Orthorhombic PbCdHgSe3 from first principles

This crystal was derived from PbCdHgS3 (Imm2; itself made from CdS by substitution) by replacing S by Se.

How was it computed?
Our DFT code relaxed the cell in PBEsol, with our DFT code's soft PAW datasets, plane waves to 420 eV, Gaussian smearing of 0.02 eV. A copy was also relaxed with the machine-learned potential PET-OMAD-S.

Computing times, on virtual CPUs of a shared Intel Xeon (Granite Rapids) server
Method | k-points | One run
PBEsol (our DFT code) | 6×6×6 | 1.9 min on 1 CPU
PET-OMAD-S | n/a | under 1 s on 1 CPU
One run is the wall time to compute the 6-atom cell from scratch, at fixed geometry with those k-points, plus any analysis of its bands, orbitals and charges, which differs between methods.

A machine-learned potential finds that this structure, once disturbed, distorts and gains at least 25 meV per atom. Spin-orbit coupling is left out of the properties listed below, though the crystal holds Hg and Pb.

Where are the atoms?
Orthorhombic, Imm2 (No. 44), with a = 4.437 Å, b = 4.437 Å, c = 19.307 Å
Se 2b (1/2, 0, 0.2489), 2b (0, 1/2, 0.0993), 2b (0, 1/2, 0.4021)
Cd 2a (0, 0, 0.6741)
Hg 2a (0, 0, 0.3253)
Pb 2a (0, 0, 0.0003)

Cd has 4 Se at 2.65 Å; Hg has 4 Se at 2.66 to 2.67 Å; Pb has 4 Se at 2.92 to 2.93 Å.

What does the calculation predict?
Method | Band gap (eV) | Formation energy (eV/atom) | Volume per atom (Å³) | Harmonic-mean electron mass (m_e)
PBEsol | 0.58 | −0.321 | 31.67 | 0.233
PET-OMAD-S | n/a | −0.330 | 31.60 | n/a

In PBEsol the gap is direct; the valence edge is mainly Se p. Local-orbital PBE in the program SIESTA disagrees on the volume per atom, giving 34.33 Å³.

What is known of its stability?
At 0 K, PET-OMAD-S finds a vibration that is very soft or unstable.